Relaxed structures: Li5NCl2

In Li5NCl2, every Li atom was replaced by Na or K. Each began in the structure of Li5NCl2, and the atoms and the lattice relaxed within its symmetry.

Li5NCl2 (R-3m), relaxed in r2SCAN (VASP):
{"group": "R-3m", "cell": {"a": 3.614, "c": 28.429}, "sites": [["Cl", "6c", 0, 0, 0.2817], ["Li", "3a", 0, 0, 0], ["Li", "6c", 0, 0, 0.1749], ["Li", "6c", 0, 0, 0.4329], ["N", "3b", 0, 0, 0.5]]}

Li5NCl2 (R-3m), relaxed in vdW-DF3-opt2 (Quantum ESPRESSO):
{"group": "R-3m", "cell": {"a": 3.619, "c": 28.472}, "sites": [["Cl", "6c", 0, 0, 0.2819], ["Li", "3a", 0, 0, 0], ["Li", "6c", 0, 0, 0.1749], ["Li", "6c", 0, 0, 0.433], ["N", "3b", 0, 0, 0.5]]}

Li5NCl2 (R-3m), relaxed in optB88-vdW (SIESTA):
{"group": "R-3m", "cell": {"a": 3.664, "c": 28.832}, "sites": [["Cl", "6c", 0, 0, 0.2822], ["Li", "3a", 0, 0, 0], ["Li", "6c", 0, 0, 0.1746], ["Li", "6c", 0, 0, 0.4327], ["N", "3b", 0, 0, 0.5]]}

Na5NCl2 (R-3m), relaxed in PBEsol (VASP):
{"group": "R-3m", "cell": {"a": 4.252, "c": 32.158}, "sites": [["Cl", "6c", 0, 0, 0.286], ["N", "3b", 0, 0, 0.5], ["Na", "3a", 0, 0, 0], ["Na", "6c", 0, 0, 0.1808], ["Na", "6c", 0, 0, 0.4271]]}

Na5NCl2 (R-3m), relaxed in vdW-DF3-opt2 (Quantum ESPRESSO):
{"group": "R-3m", "cell": {"a": 4.258, "c": 32.18}, "sites": [["Cl", "6c", 0, 0, 0.286], ["N", "3b", 0, 0, 0.5], ["Na", "3a", 0, 0, 0], ["Na", "6c", 0, 0, 0.1811], ["Na", "6c", 0, 0, 0.427]]}

Na5NCl2 (R-3m), relaxed in optB88-vdW (SIESTA):
{"group": "R-3m", "cell": {"a": 4.267, "c": 32.321}, "sites": [["Cl", "6c", 0, 0, 0.2859], ["N", "3b", 0, 0, 0.5], ["Na", "3a", 0, 0, 0], ["Na", "6c", 0, 0, 0.181], ["Na", "6c", 0, 0, 0.4271]]}

K5NCl2 (R-3m), relaxed in PBEsol (VASP):
{"group": "R-3m", "cell": {"a": 4.903, "c": 34.659}, "sites": [["Cl", "6c", 0, 0, 0.2871], ["K", "3a", 0, 0, 0], ["K", "6c", 0, 0, 0.1855], ["K", "6c", 0, 0, 0.4223], ["N", "3b", 0, 0, 0.5]]}

K5NCl2 (R-3m), relaxed in vdW-DF3-opt2 (Quantum ESPRESSO):
{"group": "R-3m", "cell": {"a": 4.896, "c": 34.0}, "sites": [["Cl", "6c", 0, 0, 0.2881], ["K", "3a", 0, 0, 0], ["K", "6c", 0, 0, 0.1864], ["K", "6c", 0, 0, 0.4208], ["N", "3b", 0, 0, 0.5]]}

K5NCl2 (R-3m), relaxed in optB88-vdW (SIESTA):
{"group": "R-3m", "cell": {"a": 4.893, "c": 34.296}, "sites": [["Cl", "6c", 0, 0, 0.2874], ["K", "3a", 0, 0, 0], ["K", "6c", 0, 0, 0.1859], ["K", "6c", 0, 0, 0.4216], ["N", "3b", 0, 0, 0.5]]}
